Crystal record: Ba2Ga4Te5Se3 (Pm)

This crystal was derived from SrGa2Te4 (Cccm) by replacing Sr by Ba, then replacing 37.5% of the Te by Se in an ordered pattern.

Method
The DFT code relaxed the cell in HSE06, with the DFT code's soft PAW datasets, plane waves to 420 eV, Gaussian smearing of 0.02 eV, and energies, forces and stresses corrected to twice the k-points along each axis by r2SCAN's change. A copy was also relaxed with r2SCAN and the machine-learned potential PET-OMat-S.

Computing times, on virtual CPUs of a shared AMD EPYC server
Method | k-points | One run
HSE06 | 4×4×2 | 1.7 min on 4 CPUs
r2SCAN | 5×5×2 | 2.3 min on 2 CPUs
PET-OMat-S | n/a | under 1 s on 1 CPU
One run is the wall time to compute the 14-atom cell from scratch, at fixed geometry with those k-points, plus any analysis of its bands, orbitals and charges, which differs between methods. Semilocal runs correct the energies, forces and stresses of HSE06 for a coarse k-mesh, and a single run's time leaves them out.

Spin-orbit coupling is left out of the properties listed below, though the crystal holds Te. The HSE06 k-mesh is coarse, which can put its gap about 0.05 eV off.

Properties
Property | HSE06 | r2SCAN | PET-OMat-S
Band gap (eV) | 1.80 | 1.33 | n/a
Formation energy (eV/atom) | −1.054 | −1.063 | −0.898
Volume per atom (Å³) | 33.61 | 33.61 | 34.47
Bulk modulus (GPa) | n/a | n/a | 20

In HSE06 the gap is indirect. PBEsol in a DFT program disagrees on the band gap, giving 0.80 eV.

Stability
At 0 K, HSE06 finds no imaginary vibration at the zone centre. Its HSE06 energy of mixing from BaGa2Te4 and BaGa2Se4 in the Cccm structure is +13 meV/atom.

Structure
data_Ba2Ga4Te5Se3
_symmetry_space_group_name_H-M 'Pm'
_symmetry_Int_Tables_number 6
_cell_length_a 6.616
_cell_length_b 11.969
_cell_length_c 6.689
_cell_angle_alpha 90
_cell_angle_beta 117.32
_cell_angle_gamma 90
loop_
_atom_site_label
_atom_site_fract_x
_atom_site_fract_y
_atom_site_fract_z
Ga1 0.2446 0 0.5236
Ga2 0.7371 0 0.4953
Ga3 0.7616 0.5 0.4838
Ga4 0.253 0.5 0.5139
Ba1 0.0128 0.25 0.994
Te1 0.4938 0.1695 0.5134
Se1 0.0058 0.345 0.4962
Se2 0.1223 0 0.8142
Te2 0.8409 0 0.1644
Te3 0.3392 0.5 0.1637
Te4 0.6764 0.5 0.834